Tetragonal La2Cr7Ni from first principles

The starting structure is that of La2NiAl7 (Imm2), with Al replaced by Cr.

VASP relaxed the atoms and the lattice in PBE, with PBE PAW potentials (Cr_pv, Ni_pv, La), a 520 eV cutoff, Gaussian smearing of 0.1 eV and 5×5×5 k-points along the computed cell's own vectors. The spins are collinear and spin–orbit coupling is left out, so no moment has an orbital part. An atom's moment is the part within a sphere round it, so the atoms' moments needn't add up to the cell's.

Computing times, on virtual CPUs of a shared Intel Xeon server
Method | k-points | Work | Runs | Total CPU time
PBE (VASP) | 5×5×5 | 1 cell of 20 atoms, relaxed | 8 | 33 h
A total includes any relaxation, mostly from another method's geometry, and further runs for band edges, spin states, other properties or references, whose cells and meshes can differ.

The PBE formation energy is against the pure elements, each relaxed by the same method, and has no fitted corrections. In a test on known compounds, such values lay typically 0.05 eV per atom from measured enthalpies, and over 0.18 in one case of ten.

Property | Method and value
Net spin moment of the 20-atom cell | PBE gives 0.00 μB
Formation energy | PBE gives 0.367 eV/atom
Volume | PBE gives 16.54 Å³ per atom

In PBE the state given has no atom with a moment of 0.1 μB or more, and no gap or one of under 0.1 eV. Its spins started with sizes of 3 μB on Cr and 1.5 μB on Ni. The crystal was relaxed from a start with parallel spins. No antiparallel start was tried, and one might keep its moments. The relaxation kept the symmetry of the atoms and their starting spins. Any distortions of under 0.02 Å were then averaged out. The crystal started in the space group Imm2 and ended in I41md.

As the formation energy is positive, the crystal is unstable against its elements in this method.

The crystal is tetragonal (I41md). Its 20-atom cell in fractional coordinates:
a, b, c = 5.682, 5.682, 11.005 Å; α, β, γ = 104.96°, 104.96°, 90°
Cr 0.1856 0.1856 0.3712
Cr 0.8194 0.8194 0.6388
Cr 0.1219 0.1198 0.7521
Cr 0.6302 0.6324 0.7521
Cr 0.1219 0.6324 0.7521
Cr 0.6302 0.1198 0.7521
Cr 0.3698 0.3802 0.2521
Cr 0.8824 0.8719 0.2521
Cr 0.3698 0.8719 0.2521
Cr 0.8824 0.3802 0.2521
Cr 0.6812 0.6812 0.3624
Cr 0.0694 0.5694 0.1388
Cr 0.4356 0.9356 0.8712
Cr 0.9312 0.4312 0.8624
Ni 0.3134 0.3134 0.6269
Ni 0.5634 0.0634 0.1269
La 0.0032 0.0032 0.0063
La 0.5003 0.5003 0.0006
La 0.7503 0.2503 0.5006
La 0.2532 0.7532 0.5063

Spin moments in μB, in the same order of atoms:
PBE: 0.00 0.00 0.00 0.00 0.00 0.00 0.00 0.00 0.00 0.00 0.00 0.00 0.00 0.00 0.00 0.00 0.00 0.00 0.00 0.00